Relaxed structures: WRh3

In WRh3, every Rh atom was replaced by Ni, Pt or Au. Each began in the structure of WRh3, and the atoms and the lattice relaxed within its symmetry.

WRh3 (P63/mmc), relaxed in LDA (GPAW):
{"group": "P6_3/mmc", "cell": {"a": 5.41, "c": 4.303}, "sites": [["Rh", "6h", 0.1668, 0.3335, 0.25], ["W", "2d", "1/3", "2/3", 0.75]]}

WNi3 (P63/mmc), relaxed in PBEsol (VASP):
{"group": "P6_3/mmc", "cell": {"a": 5.027, "c": 4.219}, "sites": [["Ni", "6h", 0.1673, 0.3346, 0.25], ["W", "2d", "1/3", "2/3", 0.75]]}

WNi3 (P63/mmc), relaxed in LDA (GPAW):
{"group": "P6_3/mmc", "cell": {"a": 4.977, "c": 4.181}, "sites": [["Ni", "6h", 0.1671, 0.3342, 0.25], ["W", "2d", "1/3", "2/3", 0.75]]}

WPt3 (P63/mmc), relaxed in r2SCAN (VASP):
{"group": "P6_3/mmc", "cell": {"a": 5.532, "c": 4.627}, "sites": [["Pt", "6h", 0.1717, 0.3434, 0.25], ["W", "2d", "1/3", "2/3", 0.75]]}

WPt3 (P63/mmc), relaxed in PBEsol (VASP):
{"group": "P6_3/mmc", "cell": {"a": 5.506, "c": 4.593}, "sites": [["Pt", "6h", 0.1716, 0.3432, 0.25], ["W", "2d", "1/3", "2/3", 0.75]]}

WAu3 (P63/mmc), unstable to distortion according to a learned potential, relaxed in r2SCAN (VASP):
{"group": "P6_3/mmc", "cell": {"a": 5.899, "c": 4.529}, "sites": [["Au", "6h", 0.1713, 0.3426, 0.25], ["W", "2d", "1/3", "2/3", 0.75]]}

WAu3 (P63/mmc), unstable to distortion according to a learned potential, relaxed in PBEsol (VASP):
{"group": "P6_3/mmc", "cell": {"a": 5.846, "c": 4.502}, "sites": [["Au", "6h", 0.1709, 0.3418, 0.25], ["W", "2d", "1/3", "2/3", 0.75]]}

WPt3 (P63/mmc), held on the lattice of WRh3, relaxed in r2SCAN (VASP):
{"group": "P6_3/mmc", "cell": {"a": 5.474, "c": 4.347}, "sites": [["Pt", "6h", 0.1715, 0.343, 0.25], ["W", "2d", "1/3", "2/3", 0.75]]}

WPt3 (P63/mmc), held on the lattice of WRh3, relaxed in PBEsol (VASP):
{"group": "P6_3/mmc", "cell": {"a": 5.44, "c": 4.328}, "sites": [["Pt", "6h", 0.1712, 0.3425, 0.25], ["W", "2d", "1/3", "2/3", 0.75]]}
